Relaxed structures: InGaSe2

Biaxial strain was applied to a sheet of InGaSe2 in its plane. Positive strain is tensile. Only the atoms relaxed in the strained cells.

A sheet of InGaSe2, +1.2% biaxial strain in its plane, relaxed in PBEsol (VASP):
4
Lattice="3.9074 0 0 -1.9537 3.3839 0 0 0 18.1185" pbc="T T F"
Se 0 2.256 6.532
Ga 1.954 1.128 7.642
In 1.954 1.128 10.251
Se 0 2.256 11.582

A sheet of InGaSe2, +2.4% biaxial strain in its plane, relaxed in PBEsol (VASP):
4
Lattice="3.9537 0 0 -1.9769 3.424 0 0 0 18.1185" pbc="T T F"
Se 0 2.283 6.554
Ga 1.977 1.141 7.643
In 1.977 1.141 10.253
Se 0 2.283 11.558

A sheet of InGaSe2, +4.8% biaxial strain in its plane, relaxed in PBEsol (VASP):
4
Lattice="4.0464 0 0 -2.0232 3.5043 0 0 0 18.1185" pbc="T T F"
Se 0 2.336 6.598
Ga 2.023 1.168 7.643
In 2.023 1.168 10.258
Se 0 2.336 11.509
